Relaxed structures: SnW2MoS8

In SnW2MoS8, one S atom in 16 (next to 1 Mo and 2 W) was replaced by P, As or I. All runs used one cell of 24 atoms, in which the atoms and the lattice relaxed.

P substituting for S (next to 1 Mo and 2 W) in SnW2MoS8 (Pmm2), 1 in 16, relaxed in r2SCAN+D3(BJ):
24
Lattice="6.537 0 0 -3.2685 -0.0069 -5.8377 0 12.0343 0.0139" pbc="T T T"
Mo -1.634 11.985 -4.841
Mo 1.634 12.003 -4.842
S -1.634 4.483 -4.732
S 1.634 4.483 -4.724
S -1.634 7.602 -4.736
S 1.634 7.601 -4.735
S -0.017 1.469 -3.884
S 3.286 1.469 -3.884
W -0.002 6.048 -3.9
W 3.271 6.048 -3.9
S 0.004 10.504 -3.858
S 3.264 10.504 -3.858
S 0 4.462 -2.087
S 3.268 4.462 -2.087
S -0.002 7.622 -2.083
S 3.271 7.622 -2.083
W 0 12 -1.937
W 3.269 12 -1.937
S 1.634 1.469 -0.951
S 4.903 1.479 -0.973
Sn 1.634 6.038 -0.964
Sn 4.903 6.034 -0.959
S 1.634 10.505 -0.958
P 4.903 10.504 -0.945

P substituting for S (next to 1 Mo and 2 W) in SnW2MoS8 (Pmm2), 1 in 16, relaxed in rVV10:
24
Lattice="6.6468 0 0 -3.3234 0.0004 -5.9584 0 12.0774 -0.0009" pbc="T T T"
Mo -1.662 12.042 -4.958
Mo 1.662 12.06 -4.961
S -1.662 4.478 -4.816
S 1.662 4.476 -4.809
S -1.662 7.643 -4.817
S 1.662 7.642 -4.818
S -0.017 1.5 -3.965
S 3.34 1.5 -3.965
W -0.001 6.063 -3.974
W 3.324 6.063 -3.974
S 0.005 10.543 -3.956
S 3.319 10.543 -3.956
S 0.001 4.45 -2.165
S 3.322 4.45 -2.165
S -0.002 7.668 -2.161
S 3.326 7.668 -2.161
W 0 12.055 -1.996
W 3.323 12.055 -1.996
S 1.662 1.498 -0.97
S 4.985 1.508 -0.994
Sn 4.985 6.049 -0.975
Sn 1.662 6.056 -0.978
S 1.662 10.539 -0.997
P 4.985 10.539 -0.986

P substituting for S (next to 1 Mo and 2 W) in SnW2MoS8 (Pmm2), 1 in 16, relaxed in HSE06+D3(BJ):
24
Lattice="6.4316 0 0 -3.2158 -0.0033 -5.7338 0 11.5982 0.0066" pbc="T T T"
Mo -1.608 11.55 -4.768
Mo 1.608 11.565 -4.769
S 1.608 7.392 -4.663
S -1.608 4.274 -4.647
S 1.608 4.269 -4.647
S -1.608 7.391 -4.649
S -0.016 1.465 -3.823
S 3.232 1.465 -3.823
W 0.004 5.838 -3.837
W 3.212 5.838 -3.837
S 0.006 10.073 -3.807
S 3.21 10.073 -3.807
S 0.005 4.252 -2.039
S 3.211 4.252 -2.039
S -0.001 7.408 -2.033
S 3.217 7.408 -2.033
W 0 11.561 -1.912
W 3.215 11.561 -1.912
S 4.824 1.473 -0.954
Sn 4.824 5.815 -0.952
S 1.608 1.467 -0.932
Sn 1.608 5.827 -0.946
S 1.608 10.067 -0.947
P 4.824 10.052 -0.936

As substituting for S (next to 1 Mo and 2 W) in SnW2MoS8 (Pmm2), 1 in 16, relaxed in r2SCAN+D3(BJ):
24
Lattice="6.5523 0 0 -3.2762 -0.0015 -5.8475 0 12.0468 0.0029" pbc="T T T"
Mo -1.638 12.024 -4.862
Mo 1.638 12.041 -4.842
S -1.638 4.486 -4.739
S 1.638 4.492 -4.739
S -1.638 7.601 -4.748
S 1.638 7.603 -4.737
S -0.018 1.494 -3.892
S 3.294 1.494 -3.892
W -0.002 6.049 -3.909
W 3.278 6.049 -3.909
S 0.003 10.543 -3.879
S 3.273 10.543 -3.879
S -0.006 4.465 -2.096
S 3.282 4.465 -2.096
S 0.008 7.623 -2.095
S 3.268 7.623 -2.095
W 0.016 12.039 -1.964
W 3.26 12.039 -1.964
S 1.638 1.493 -0.953
S 4.914 1.46 -0.973
Sn 1.638 6.028 -0.967
Sn 4.914 6.048 -0.967
As 4.914 10.387 -0.96
S 1.638 10.545 -0.975

As substituting for S (next to 1 Mo and 2 W) in SnW2MoS8 (Pmm2), 1 in 16, relaxed in rVV10:
24
Lattice="6.6635 0 0 -3.3318 0.0052 -5.9721 0 12.09 -0.0109" pbc="T T T"
Mo -1.666 12.081 -4.983
Mo 1.666 0.009 -4.948
S -1.666 4.483 -4.822
S 1.666 4.488 -4.826
S -1.666 7.644 -4.831
S 1.666 7.647 -4.822
S -0.018 1.525 -3.976
S 3.35 1.525 -3.976
W 0 6.067 -3.984
W 3.332 6.067 -3.984
S 0.003 10.582 -3.979
S 3.328 10.582 -3.979
S -0.005 4.453 -2.176
S 3.337 4.453 -2.176
S 0.01 7.671 -2.172
S 3.322 7.671 -2.172
W 0.019 0.005 -2.015
W 3.313 0.005 -2.015
S 1.666 1.522 -0.974
S 4.998 1.482 -0.995
Sn 1.666 6.042 -0.98
Sn 4.998 6.065 -0.984
As 4.998 10.405 -1.001
S 1.666 10.58 -1.015

As substituting for S (next to 1 Mo and 2 W) in SnW2MoS8 (Pmm2), 1 in 16, relaxed in HSE06+D3(BJ):
24
Lattice="6.448 0 0 -3.224 0.0023 -5.745 0 11.611 -0.005" pbc="T T T"
Mo -1.612 11.583 -4.791
Mo 1.612 11.599 -4.772
S -1.612 4.282 -4.656
S 1.612 4.282 -4.66
S -1.612 7.394 -4.666
S 1.612 7.401 -4.662
S -0.017 1.487 -3.832
S 3.241 1.487 -3.832
W 0.004 5.845 -3.847
W 3.22 5.845 -3.847
S 0.006 10.107 -3.829
S 3.218 10.107 -3.829
S -0.007 4.258 -2.051
S 3.231 4.258 -2.051
S 0.008 7.413 -2.044
S 3.216 7.413 -2.044
W 0.016 11.595 -1.94
W 3.208 11.595 -1.94
S 4.836 1.457 -0.954
Sn 1.612 5.814 -0.953
Sn 4.836 5.832 -0.957
As 4.836 9.939 -0.953
S 1.612 10.102 -0.966
S 1.612 1.488 -0.935

I substituting for S (next to 1 Mo and 2 W) in SnW2MoS8 (Pmm2), 1 in 16, relaxed in r2SCAN+D3(BJ):
24
Lattice="6.5424 0 0 -3.2712 0.0037 -5.9024 0 12.2841 -0.0073" pbc="T T T"
Mo -1.636 0.078 -4.912
Mo 1.636 0.06 -4.843
S -1.636 4.567 -4.785
S 1.636 4.576 -4.8
S -1.636 7.674 -4.798
S 1.636 7.669 -4.794
S 0.002 1.59 -3.915
S 3.269 1.59 -3.915
W 0 6.124 -3.948
W 3.271 6.124 -3.948
S -0.008 10.85 -3.927
S 3.279 10.85 -3.927
S -0.001 4.547 -2.124
S 3.272 4.547 -2.124
S 0.015 7.676 -2.113
S 3.256 7.676 -2.113
W 0.045 0.07 -2.018
W 3.226 0.07 -2.018
S 4.907 1.481 -0.979
S 1.636 1.59 -1
Sn 4.907 6.102 -0.969
I 4.907 10.426 -0.983
S 1.636 10.861 -1.002
Sn 1.636 6.088 -0.947

I substituting for S (next to 1 Mo and 2 W) in SnW2MoS8 (Pmm2), 1 in 16, relaxed in rVV10:
24
Lattice="6.6511 0 0 -3.3256 0.0012 -6.0335 0 12.3145 -0.0023" pbc="T T T"
Mo -1.663 0.077 -5.017
Mo 1.663 0.059 -4.941
S -1.663 4.556 -4.871
S 1.663 4.569 -4.879
S -1.663 7.714 -4.888
S 1.663 7.707 -4.872
S 0.001 1.609 -4
S 3.325 1.609 -4
W -0.006 6.14 -4.024
W 3.331 6.14 -4.024
S -0.009 10.861 -4.004
S 3.334 10.861 -4.004
S -0.005 4.531 -2.209
S 3.33 4.531 -2.209
S 0.016 7.716 -2.192
S 3.31 7.716 -2.192
W 0.048 0.074 -2.066
W 3.278 0.074 -2.066
S 4.988 1.494 -0.997
S 1.663 1.613 -1.021
Sn 1.663 6.094 -0.961
Sn 4.988 6.11 -0.975
I 4.988 10.427 -0.993
S 1.663 10.877 -1.019

I substituting for S (next to 1 Mo and 2 W) in SnW2MoS8 (Pmm2), 1 in 16, relaxed in HSE06+D3(BJ):
24
Lattice="6.4331 0 0 -3.2166 0.0042 -5.7978 0 11.8351 -0.0086" pbc="T T T"
Mo -1.608 0.068 -4.828
Mo 1.608 0.055 -4.77
S -1.608 4.346 -4.707
S 1.608 4.361 -4.723
S 1.608 7.445 -4.709
S -1.608 7.453 -4.725
S 0.002 1.578 -3.853
S 3.215 1.578 -3.853
W -0.004 5.902 -3.888
W 3.221 5.902 -3.888
S -0.007 10.393 -3.864
S 3.224 10.393 -3.864
S -0.003 4.333 -2.072
S 3.22 4.333 -2.072
S 0.02 7.451 -2.064
S 3.196 7.451 -2.064
W 0.038 0.065 -1.977
W 3.179 0.065 -1.977
S 4.825 1.496 -0.958
S 1.608 1.582 -0.975
Sn 4.825 5.887 -0.953
I 4.825 9.998 -0.964
S 1.608 10.4 -0.981
Sn 1.608 5.864 -0.929
